Relaxed structures: V

In pure V, one V atom in 32 was replaced by Gd, Er or Lu. All runs used one cell of 32 atoms, in which the atoms and the lattice relaxed.

V (Im-3m), relaxed in PBEsol:
{"group": "Im-3m", "cell": {"a": 2.959}, "sites": [["V", "2a", 0, 0, 0]]}

Gd substituting for V in V (Im-3m), 1 in 32, spin-polarized, relaxed in PBEsol:
{"group": "Fm-3m", "cell": {"a": 11.93}, "sites": [["Gd", "4a", 0, 0, 0], ["V", "4b", 0, 0, 0.5], ["V", "8c", 0.25, 0.25, 0.25], ["V", "24d", 0, 0.25, 0.25], ["V", "24e", 0, 0, 0.2551], ["V", "32f", 0.1238, 0.1238, 0.3762], ["V", "32f", 0.1308, 0.1308, 0.1308]]}

Gd substituting for V in V (Im-3m), 1 in 32, spin-polarized, relaxed in r2SCAN (doubtful):
{"group": "Fm-3m", "cell": {"a": 12.135}, "sites": [["Gd", "4a", 0, 0, 0], ["V", "4b", 0, 0, 0.5], ["V", "8c", 0.25, 0.25, 0.25], ["V", "24d", 0, 0.25, 0.25], ["V", "24e", 0, 0, 0.2558], ["V", "32f", 0.1253, 0.1253, 0.3747], ["V", "32f", 0.1316, 0.1316, 0.1316]]}

Lu substituting for V in V (Im-3m), 1 in 32, relaxed in PBEsol:
{"group": "Fm-3m", "cell": {"a": 11.93}, "sites": [["Lu", "4a", 0, 0, 0], ["V", "4b", 0, 0, 0.5], ["V", "8c", 0.25, 0.25, 0.25], ["V", "24d", 0, 0.25, 0.25], ["V", "24e", 0, 0, 0.2536], ["V", "32f", 0.1235, 0.1235, 0.3765], ["V", "32f", 0.1315, 0.1315, 0.1315]]}

Lu substituting for V in V (Im-3m), 1 in 32, relaxed in r2SCAN:
{"group": "Fm-3m", "cell": {"a": 12.03}, "sites": [["Lu", "4a", 0, 0, 0], ["V", "4b", 0, 0, 0.5], ["V", "8c", 0.25, 0.25, 0.25], ["V", "24d", 0, 0.25, 0.25], ["V", "24e", 0, 0, 0.2536], ["V", "32f", 0.1234, 0.1234, 0.3766], ["V", "32f", 0.1321, 0.1321, 0.1321]]}

Lu substituting for V in V (Im-3m), 1 in 32, relaxed in HSE06:
{"group": "Fm-3m", "cell": {"a": 11.993}, "sites": [["Lu", "4a", 0, 0, 0], ["V", "4b", 0, 0, 0.5], ["V", "8c", 0.25, 0.25, 0.25], ["V", "24d", 0, 0.25, 0.25], ["V", "24e", 0, 0, 0.2563], ["V", "32f", 0.1211, 0.1211, 0.3789], ["V", "32f", 0.1354, 0.1354, 0.1354]]}
